Relaxed structures: NiCuAl

Films of NiCuAl with (001) faces were cut to different thicknesses. Each has the bulk's composition, and bare surfaces. Indices refer to the conventional cell of the ordered crystal (Cmcm). The in-plane lattice was held at the bulk's, and all atoms relaxed.

The (001) surface of NiCuAl (Cmcm), 3.8 Å film, relaxed in r2SCAN:
6
Lattice="6.1129 0.0437 0 -0.7907 2.9635 0 0 0 14.9051" pbc="T T F"
Al 4.836 1.29 6.444
Cu 2.469 2.246 6.499
Ni 0.971 0.259 6.604
Ni 4.351 2.748 8.301
Cu 2.853 0.761 8.406
Al 0.487 1.717 8.461

The (001) surface of NiCuAl (Cmcm), 3.8 Å film, relaxed in PBEsol:
6
Lattice="6.0624 -0.0002 0 -0.8058 3.0203 0 0 0 14.9051" pbc="T T F"
Al 4.774 1.274 6.448
Cu 2.421 2.263 6.517
Ni 0.956 0.255 6.626
Ni 4.3 2.765 8.279
Cu 2.836 0.757 8.388
Al 0.483 1.747 8.457

The (001) surface of NiCuAl (Cmcm), 5.7 Å film, relaxed in r2SCAN:
9
Lattice="6.1129 0.0437 0 -0.7907 2.9635 0 0 0 16.8102" pbc="T T F"
Al 4.765 1.271 6.458
Cu 2.426 2.234 6.498
Ni 0.903 0.241 6.565
Cu 2.871 0.766 8.405
Al 0.555 1.735 8.405
Ni 4.387 2.758 8.405
Ni 0.903 0.241 10.245
Cu 2.426 2.234 10.312
Al 4.765 1.271 10.352

The (001) surface of NiCuAl (Cmcm), 5.7 Å film, relaxed in PBEsol:
9
Lattice="6.0624 -0.0002 0 -0.8058 3.0203 0 0 0 16.8102" pbc="T T F"
Al 4.711 1.257 6.476
Cu 2.387 2.255 6.528
Ni 0.893 0.238 6.592
Cu 2.846 0.759 8.405
Al 0.551 1.765 8.405
Ni 4.33 2.773 8.405
Ni 0.893 0.238 10.218
Al 4.711 1.257 10.334
Cu 2.387 2.255 10.282

The (001) surface of NiCuAl (Cmcm), 7.6 Å film, relaxed in r2SCAN:
12
Lattice="6.1129 0.0437 0 -0.7907 2.9635 0 0 0 18.7152" pbc="T T F"
Ni 0.882 0.235 6.544
Al 4.747 1.267 6.454
Cu 2.409 2.23 6.477
Cu 2.882 0.769 8.393
Al 0.577 1.741 8.384
Ni 4.412 2.764 8.416
Ni 0.91 0.243 10.3
Al 4.745 1.266 10.331
Cu 2.44 2.238 10.322
Cu 2.913 0.777 12.238
Ni 4.44 2.772 12.172
Al 0.575 1.741 12.262

The (001) surface of NiCuAl (Cmcm), 7.6 Å film, relaxed in PBEsol:
12
Lattice="6.0624 -0.0002 0 -0.8058 3.0203 0 0 0 18.7152" pbc="T T F"
Al 4.705 1.255 6.487
Cu 2.381 2.253 6.52
Ni 0.887 0.237 6.588
Cu 2.857 0.762 8.407
Al 0.573 1.771 8.404
Ni 4.356 2.78 8.421
Ni 0.9 0.24 10.294
Al 4.683 1.249 10.311
Cu 2.399 2.258 10.308
Ni 4.37 2.784 12.127
Cu 2.876 0.767 12.195
Al 0.551 1.765 12.228

The (001) surface of NiCuAl (Cmcm), 9.5 Å film, relaxed in r2SCAN:
15
Lattice="6.1129 0.0437 0 -0.7907 2.9635 0 0 0 20.6203" pbc="T T F"
Al 4.76 1.27 6.442
Ni 0.895 0.239 6.53
Cu 2.421 2.233 6.462
Cu 2.887 0.77 8.377
Al 0.579 1.742 8.38
Ni 4.42 2.767 8.394
Ni 0.891 0.238 10.31
Al 4.723 1.26 10.31
Cu 2.429 2.235 10.31
Cu 2.887 0.77 12.244
Al 0.579 1.742 12.24
Ni 4.42 2.767 12.227
Ni 0.895 0.239 14.091
Al 4.76 1.27 14.179
Cu 2.421 2.233 14.158

The (001) surface of NiCuAl (Cmcm), 9.5 Å film, relaxed in PBEsol:
15
Lattice="6.0624 -0.0002 0 -0.8058 3.0203 0 0 0 20.6203" pbc="T T F"
Al 4.712 1.257 6.48
Cu 2.389 2.255 6.519
Ni 0.892 0.238 6.585
Cu 2.855 0.762 8.404
Al 0.569 1.769 8.409
Ni 4.359 2.781 8.411
Ni 0.877 0.234 10.31
Al 4.661 1.244 10.31
Cu 2.389 2.255 10.31
Cu 2.855 0.762 12.216
Al 0.569 1.769 12.212
Ni 4.359 2.781 12.21
Ni 0.892 0.238 14.036
Al 4.712 1.257 14.14
Cu 2.389 2.255 14.101
